Relaxed structures: In6Ga2Se5S3

Biaxial strain was applied to In6Ga2Se5S3 in the (001) plane. Positive strain is tensile. Indices refer to the conventional cell of the ordered crystal (Pm). The atoms and the rest of the lattice relaxed, so that the only stress is the imposed one.

In6Ga2Se5S3 (Pm), relaxed in PBE+D3(BJ) (VASP):
{"group": "Pm", "cell": {"a": 6.766, "b": 3.896, "c": 16.441, "beta": 90.63}, "sites": [["Ga", "1a", 0.1729, 0, 0.3378], ["Ga", "1b", 0.34, 0.5, 0.8351], ["In", "1a", 0.1669, 0, 0.177], ["In", "1a", 0.8235, 0, 0.8332], ["In", "1a", 0.8282, 0, 0.6642], ["In", "1b", 0.3285, 0.5, 0.6743], ["In", "1b", 0.6695, 0.5, 0.165], ["In", "1b", 0.6723, 0.5, 0.3337], ["S", "1a", 0.1651, 0, 0.6006], ["S", "1b", 0.3269, 0.5, 0.3973], ["S", "1b", 0.6493, 0.5, 0.9026], ["Se", "1a", 0.1814, 0, 0.9049], ["Se", "1a", 0.8412, 0, 0.0857], ["Se", "1a", 0.8576, 0, 0.4135], ["Se", "1b", 0.3254, 0.5, 0.0911], ["Se", "1b", 0.6515, 0.5, 0.5842]]}

In6Ga2Se5S3 (Pm), relaxed in LDA (SIESTA):
{"group": "Pm", "cell": {"a": 6.715, "b": 3.868, "c": 16.25, "beta": 90.65}, "sites": [["Ga", "1a", 0.1747, 0, 0.3372], ["Ga", "1b", 0.3404, 0.5, 0.8345], ["In", "1a", 0.1675, 0, 0.1768], ["In", "1a", 0.8225, 0, 0.833], ["In", "1a", 0.8286, 0, 0.6647], ["In", "1b", 0.3274, 0.5, 0.6742], ["In", "1b", 0.6693, 0.5, 0.1658], ["In", "1b", 0.6713, 0.5, 0.3339], ["S", "1a", 0.1646, 0, 0.5993], ["S", "1b", 0.3271, 0.5, 0.3987], ["S", "1b", 0.6493, 0.5, 0.9036], ["Se", "1a", 0.181, 0, 0.9052], ["Se", "1a", 0.8408, 0, 0.0854], ["Se", "1a", 0.8582, 0, 0.4138], ["Se", "1b", 0.3258, 0.5, 0.0902], ["Se", "1b", 0.6514, 0.5, 0.5837]]}

In6Ga2Se5S3 (Pm), -0.8% biaxial strain in the (001) plane, relaxed in PBE+D3(BJ) (VASP):
{"group": "Pm", "cell": {"a": 6.712, "b": 3.864, "c": 16.524, "beta": 90.65}, "sites": [["Ga", "1a", 0.1729, 0, 0.3376], ["Ga", "1b", 0.3399, 0.5, 0.835], ["In", "1a", 0.1664, 0, 0.1777], ["In", "1a", 0.8235, 0, 0.8324], ["In", "1a", 0.8275, 0, 0.6645], ["In", "1b", 0.3285, 0.5, 0.675], ["In", "1b", 0.6698, 0.5, 0.1652], ["In", "1b", 0.6733, 0.5, 0.3329], ["S", "1a", 0.165, 0, 0.6005], ["S", "1b", 0.3278, 0.5, 0.3973], ["S", "1b", 0.6498, 0.5, 0.9028], ["Se", "1a", 0.181, 0, 0.9051], ["Se", "1a", 0.8415, 0, 0.0853], ["Se", "1a", 0.8576, 0, 0.4137], ["Se", "1b", 0.3249, 0.5, 0.0911], ["Se", "1b", 0.6505, 0.5, 0.5838]]}

In6Ga2Se5S3 (Pm), -0.8% biaxial strain in the (001) plane, relaxed in LDA (SIESTA):
{"group": "Pm", "cell": {"a": 6.661, "b": 3.837, "c": 16.342, "beta": 90.67}, "sites": [["Ga", "1a", 0.1748, 0, 0.3369], ["Ga", "1b", 0.3403, 0.5, 0.8344], ["In", "1a", 0.1669, 0, 0.1774], ["In", "1a", 0.8223, 0, 0.8323], ["In", "1a", 0.8279, 0, 0.665], ["In", "1b", 0.3276, 0.5, 0.675], ["In", "1b", 0.6697, 0.5, 0.1661], ["In", "1b", 0.6725, 0.5, 0.3331], ["S", "1a", 0.1646, 0, 0.5994], ["S", "1b", 0.3281, 0.5, 0.3985], ["S", "1b", 0.6497, 0.5, 0.9038], ["Se", "1a", 0.1805, 0, 0.9054], ["Se", "1a", 0.8409, 0, 0.085], ["Se", "1a", 0.8585, 0, 0.414], ["Se", "1b", 0.3254, 0.5, 0.0902], ["Se", "1b", 0.6504, 0.5, 0.5835]]}

In6Ga2Se5S3 (Pm), -1.6% biaxial strain in the (001) plane, relaxed in PBE+D3(BJ) (VASP):
{"group": "Pm", "cell": {"a": 6.658, "b": 3.833, "c": 16.604, "beta": 90.67}, "sites": [["Ga", "1a", 0.1724, 0, 0.3375], ["Ga", "1b", 0.3401, 0.5, 0.8349], ["In", "1a", 0.166, 0, 0.1783], ["In", "1a", 0.8238, 0, 0.8316], ["In", "1a", 0.827, 0, 0.6647], ["In", "1b", 0.3288, 0.5, 0.6758], ["In", "1b", 0.6702, 0.5, 0.1654], ["In", "1b", 0.6738, 0.5, 0.3321], ["S", "1a", 0.1652, 0, 0.6004], ["S", "1b", 0.3283, 0.5, 0.3974], ["S", "1b", 0.6507, 0.5, 0.9029], ["Se", "1a", 0.1808, 0, 0.9054], ["Se", "1a", 0.8418, 0, 0.0848], ["Se", "1a", 0.8571, 0, 0.414], ["Se", "1b", 0.3244, 0.5, 0.0911], ["Se", "1b", 0.6496, 0.5, 0.5835]]}

In6Ga2Se5S3 (Pm), -1.6% biaxial strain in the (001) plane, relaxed in LDA (SIESTA):
{"group": "Pm", "cell": {"a": 6.608, "b": 3.806, "c": 16.432, "beta": 90.7}, "sites": [["Ga", "1a", 0.1745, 0, 0.3366], ["Ga", "1b", 0.3406, 0.5, 0.8343], ["In", "1a", 0.1663, 0, 0.178], ["In", "1a", 0.8225, 0, 0.8316], ["In", "1a", 0.8272, 0, 0.6653], ["In", "1b", 0.3279, 0.5, 0.6758], ["In", "1b", 0.67, 0.5, 0.1663], ["In", "1b", 0.6731, 0.5, 0.3323], ["S", "1a", 0.1646, 0, 0.5995], ["S", "1b", 0.3287, 0.5, 0.3985], ["S", "1b", 0.6505, 0.5, 0.9039], ["Se", "1a", 0.1804, 0, 0.9056], ["Se", "1a", 0.8409, 0, 0.0846], ["Se", "1a", 0.8583, 0, 0.4142], ["Se", "1b", 0.3248, 0.5, 0.0903], ["Se", "1b", 0.6496, 0.5, 0.5832]]}

In6Ga2Se5S3 (Pm), -2.4% biaxial strain in the (001) plane, relaxed in PBE+D3(BJ) (VASP):
{"group": "Pm", "cell": {"a": 6.604, "b": 3.802, "c": 16.683, "beta": 90.71}, "sites": [["Ga", "1a", 0.1725, 0, 0.3373], ["Ga", "1b", 0.34, 0.5, 0.8349], ["In", "1a", 0.1654, 0, 0.1789], ["In", "1a", 0.8237, 0, 0.8309], ["In", "1a", 0.8261, 0, 0.6649], ["In", "1b", 0.3288, 0.5, 0.6765], ["In", "1b", 0.6706, 0.5, 0.1657], ["In", "1b", 0.675, 0.5, 0.3314], ["S", "1a", 0.1651, 0, 0.6003], ["S", "1b", 0.3295, 0.5, 0.3974], ["S", "1b", 0.6514, 0.5, 0.9032], ["Se", "1a", 0.1803, 0, 0.9057], ["Se", "1a", 0.8419, 0, 0.0843], ["Se", "1a", 0.8573, 0, 0.4143], ["Se", "1b", 0.3239, 0.5, 0.0911], ["Se", "1b", 0.6484, 0.5, 0.5831]]}

In6Ga2Se5S3 (Pm), -2.4% biaxial strain in the (001) plane, relaxed in LDA (SIESTA):
{"group": "Pm", "cell": {"a": 6.554, "b": 3.775, "c": 16.521, "beta": 90.74}, "sites": [["Ga", "1a", 0.1745, 0, 0.3363], ["Ga", "1b", 0.3406, 0.5, 0.8342], ["In", "1a", 0.1656, 0, 0.1786], ["In", "1a", 0.8224, 0, 0.8308], ["In", "1a", 0.8263, 0, 0.6657], ["In", "1b", 0.3281, 0.5, 0.6765], ["In", "1b", 0.6706, 0.5, 0.1666], ["In", "1b", 0.6743, 0.5, 0.3315], ["S", "1a", 0.1644, 0, 0.5996], ["S", "1b", 0.3298, 0.5, 0.3983], ["S", "1b", 0.6512, 0.5, 0.9041], ["Se", "1a", 0.18, 0, 0.9058], ["Se", "1a", 0.841, 0, 0.0842], ["Se", "1a", 0.8585, 0, 0.4145], ["Se", "1b", 0.3245, 0.5, 0.0904], ["Se", "1b", 0.6484, 0.5, 0.5829]]}

In6Ga2Se5S3 (Pm), -2.4% biaxial strain in the (001) plane, other dimensions held, relaxed in PBE+D3(BJ) (VASP):
{"group": "Pm", "cell": {"a": 6.604, "b": 3.802, "c": 16.441, "beta": 90.61}, "sites": [["Ga", "1a", 0.1726, 0, 0.3385], ["Ga", "1b", 0.3398, 0.5, 0.8355], ["In", "1a", 0.1659, 0, 0.1783], ["In", "1a", 0.8238, 0, 0.8319], ["In", "1a", 0.8271, 0, 0.664], ["In", "1b", 0.3286, 0.5, 0.6754], ["In", "1b", 0.6704, 0.5, 0.1648], ["In", "1b", 0.6738, 0.5, 0.3324], ["S", "1a", 0.1658, 0, 0.5981], ["S", "1b", 0.3286, 0.5, 0.3995], ["S", "1b", 0.6506, 0.5, 0.9048], ["Se", "1a", 0.1803, 0, 0.9072], ["Se", "1a", 0.8426, 0, 0.0828], ["Se", "1a", 0.8567, 0, 0.4159], ["Se", "1b", 0.3242, 0.5, 0.0894], ["Se", "1b", 0.6492, 0.5, 0.5815]]}

In6Ga2Se5S3 (Pm), -2.4% biaxial strain in the (001) plane, other dimensions held, relaxed in LDA (SIESTA):
{"group": "Pm", "cell": {"a": 6.554, "b": 3.775, "c": 16.249, "beta": 90.63}, "sites": [["Ga", "1a", 0.1744, 0, 0.3378], ["Ga", "1b", 0.3403, 0.5, 0.8348], ["In", "1a", 0.1663, 0, 0.178], ["In", "1a", 0.8225, 0, 0.832], ["In", "1a", 0.8279, 0, 0.6646], ["In", "1b", 0.328, 0.5, 0.6751], ["In", "1b", 0.6702, 0.5, 0.1656], ["In", "1b", 0.6724, 0.5, 0.3327], ["S", "1a", 0.1656, 0, 0.5969], ["S", "1b", 0.3284, 0.5, 0.401], ["S", "1b", 0.6503, 0.5, 0.9059], ["Se", "1a", 0.18, 0, 0.9075], ["Se", "1a", 0.8418, 0, 0.0824], ["Se", "1a", 0.8574, 0, 0.4162], ["Se", "1b", 0.3247, 0.5, 0.0884], ["Se", "1b", 0.6497, 0.5, 0.581]]}
